Crystal record: Ge4Se3Te (Cm)

This crystal was derived from Pb4Se3Te (Imm2) by replacing Pb by Ge.

How was it computed?
GPAW relaxed the cell in PBEsol, with GPAW's PBE PAW data sets, plane waves to 550 eV, Gaussian smearing of 0.02 eV. That geometry also served for the hybrid HSE06 (VASP). A copy was also relaxed with the machine-learned potential MACE-MPA-0 and OFR2 (VASP).

Computing times, on virtual CPUs of a shared Intel Xeon server
Method | k-points | One run
PBEsol (GPAW) | 4×4×6 | 92 s on 2 CPUs
OFR2 (VASP) | 4×4×6 | not given
r2SCAN (VASP) | 4×4×6 | not given
HSE06 (VASP) | 3×3×4 | not given
MACE-MPA-0 | n/a | under 1 s on 1 CPU
One run is the wall time to compute the 8-atom cell from scratch, at fixed geometry with those k-points, plus any analysis of its bands, orbitals and charges, which differs between methods. Semilocal runs correct the energies, forces and stresses of HSE06 (VASP) for a coarse k-mesh, and a single run's time leaves them out.

A machine-learned potential finds that this structure, once disturbed, distorts and gains at least 6 meV per atom. The relaxed crystal lies within 0.1 Å of the higher symmetry Fmm2. In a test of crystals so near a higher symmetry, about one in twenty had stopped over 1 meV per atom short of its minimum. Spin-orbit coupling is left out of the properties listed below, though the crystal holds Te. OFR2 is an orbital-free form of r2SCAN, made for metals, which takes the density's Laplacian in place of the kinetic energy density. OFR2 typically makes a semiconductor's gap 1.0 eV too narrow. The HSE06 k-mesh is coarse, which can put its gap about 0.1 eV off.

What does the calculation predict?
Band gap (eV): PBEsol gives 0.00, HSE06 gives 0.28, OFR2 gives 0.10
Formation energy (eV/atom): PBEsol gives −0.199, MACE-MPA-0 gives −0.181, OFR2 gives −0.142
Volume per atom (Å³): PBEsol gives 23.04, MACE-MPA-0 gives 24.84, OFR2 gives 23.46

It has no band gap in PBEsol.

What has been measured?
A sample of this composition has been made, with a cell that fits R3m (Shekhawat et al., 2021).

What is known of its stability?
At 0 K, MACE-MPA-0 finds it unstable, with imaginary vibration at the zone centre (down to 63i cm⁻¹).

Where are the atoms?
data_Ge4Se3Te
_symmetry_space_group_name_H-M 'Cm'
_symmetry_Int_Tables_number 8
_cell_length_a 7.946
_cell_length_b 11.309
_cell_length_c 5.706
_cell_angle_alpha 90
_cell_angle_beta 134.04
_cell_angle_gamma 90
loop_
_atom_site_label
_atom_site_fract_x
_atom_site_fract_y
_atom_site_fract_z
Se1 0.0154 0 0.5326
Se2 0.0134 0.2498 0.0282
Te1 0.5115 0 0.5245
Ge1 0.9979 0 0.9757
Ge2 0.4737 0 0.9746
Ge3 0.4753 0.2565 0.4561